Crystal record: RbCl2F (Cm)

The starting structure is a calculated one from the Alexandria database (agm005734737).

We optimised the atoms and lattice with plane-wave r2SCAN in our DFT code, keeping the symmetry. For comparison we relaxed it with the hybrid HSE06 (our DFT code), PBEsol (our DFT code) and the machine-learned potential PET-MAD-S 1.6.

Computing times, on virtual CPUs of a shared AMD EPYC server
Method | k-points | One run
r2SCAN (our DFT code) | 8×8×5 | 59 s on 1 CPU
r2SCAN (VASP) | 8×8×5 | not given
PBEsol (our DFT code) | 8×8×5 | 35 s on 1 CPU
HSE06 (our DFT code) | 8×8×5 | 2.2 min on 4 CPUs
HISS (our DFT code) | 4×4×3 | 64 s on 1 CPU
PET-MAD-S 1.6 | n/a | under 1 s on 1 CPU
One run is the wall time to compute the 4-atom cell from scratch, at fixed geometry with those k-points, plus any analysis of its bands, orbitals and charges, which differs between methods. Semilocal runs correct the energies, forces and stresses of HISS (our DFT code) for a coarse k-mesh, and a single run's time leaves them out.

The crystal is monoclinic (Cm). Its primitive cell in fractional coordinates:
a, b, c = 4.759, 4.759, 6.77 Å; α, β, γ = 102.83°, 102.83°, 57.86°
F 0.3347 0.3347 0.0676
Cl 0.606 0.606 0.683
Cl 0.4648 0.4648 0.3707
Rb 0.9976 0.9976 0.0019

Rb has 3 F at 2.73 to 2.77 Å.

Band gap (eV): r2SCAN gives 3.18, HSE06 gives 4.47, PBEsol gives 2.80
Formation energy (eV/atom): r2SCAN gives −1.498, HSE06 gives −1.374, PBEsol gives −1.416, PET-MAD-S 1.6 gives −1.502
Volume per atom (Å³): r2SCAN gives 31.40, HSE06 gives 32.86, PBEsol gives 31.18, PET-MAD-S 1.6 gives 31.24
Harmonic-mean electron mass (m_e): r2SCAN gives 1.211, PBEsol gives 1.107
Highest TO phonon at Γ (cm⁻¹): PBEsol gives 368, PET-MAD-S 1.6 gives 365

In r2SCAN the gap is indirect; the valence edge is mainly Cl p; the conduction edge is mainly Cl p.

At 0 K, PBEsol finds almost no stiffness against one strain.